Relaxed structures: Hf5Au3

Shear strain was applied to Hf5Au3 between [110] and [001]. The strain is the decrease of the right angle between them, in hundredths of a radian. Only the atoms relaxed in the strained cells.

Hf5Au3 (P4/mmm), +1.5% shear strain between [110] and [001], relaxed in r2SCAN (VASP):
{"group": "C2/m", "cell": {"a": 4.571, "b": 4.57, "c": 15.246, "beta": 90.86}, "sites": [["Au", "2c", 0, 0, 0.5], ["Au", "4i", 0.0055, 0.5, 0.8747], ["Hf", "2a", 0, 0, 0], ["Hf", "4i", 0.0004, 0.5, 0.3769], ["Hf", "4i", 0.0033, 0, 0.7568]]}

Hf5Au3 (P4/mmm), +1.5% shear strain between [110] and [001], relaxed in PBEsol (GPAW):
{"group": "C2/m", "cell": {"a": 4.55, "b": 4.55, "c": 15.19, "beta": 90.86}, "sites": [["Au", "2c", 0, 0, 0.5], ["Au", "4i", 0.0039, 0.5, 0.8752], ["Hf", "2a", 0, 0, 0], ["Hf", "4i", 0.0006, 0.5, 0.3771], ["Hf", "4i", 0.0025, 0, 0.7565]]}

Hf5Au3 (P4/mmm), +3% shear strain between [110] and [001], relaxed in r2SCAN (VASP):
{"group": "C2/m", "cell": {"a": 4.571, "b": 4.57, "c": 15.247, "beta": 91.72}, "sites": [["Au", "2c", 0, 0, 0.5], ["Au", "4i", 0.0114, 0.5, 0.8745], ["Hf", "2a", 0, 0, 0], ["Hf", "4i", 0.0004, 0.5, 0.3769], ["Hf", "4i", 0.007, 0, 0.7568]]}

Hf5Au3 (P4/mmm), +3% shear strain between [110] and [001], relaxed in PBEsol (GPAW):
{"group": "C2/m", "cell": {"a": 4.55, "b": 4.55, "c": 15.191, "beta": 91.72}, "sites": [["Au", "2c", 0, 0, 0.5], ["Au", "4i", 0.0075, 0.5, 0.8751], ["Hf", "2a", 0, 0, 0], ["Hf", "4i", 0.0011, 0.5, 0.3771], ["Hf", "4i", 0.0049, 0, 0.7565]]}

Hf5Au3 (P4/mmm), +4.5% shear strain between [110] and [001], relaxed in r2SCAN (VASP):
{"group": "C2/m", "cell": {"a": 4.572, "b": 4.57, "c": 15.249, "beta": 92.58}, "sites": [["Au", "2c", 0, 0, 0.5], ["Au", "4i", 0.0163, 0.5, 0.8743], ["Hf", "2a", 0, 0, 0], ["Hf", "4i", 0.0006, 0.5, 0.3769], ["Hf", "4i", 0.0103, 0, 0.7567]]}

Hf5Au3 (P4/mmm), +4.5% shear strain between [110] and [001], relaxed in PBEsol (GPAW):
{"group": "C2/m", "cell": {"a": 4.551, "b": 4.55, "c": 15.194, "beta": 92.58}, "sites": [["Au", "2c", 0, 0, 0.5], ["Au", "4i", 0.0108, 0.5, 0.8749], ["Hf", "2a", 0, 0, 0], ["Hf", "4i", 0.0016, 0.5, 0.3771], ["Hf", "4i", 0.0072, 0, 0.7564]]}
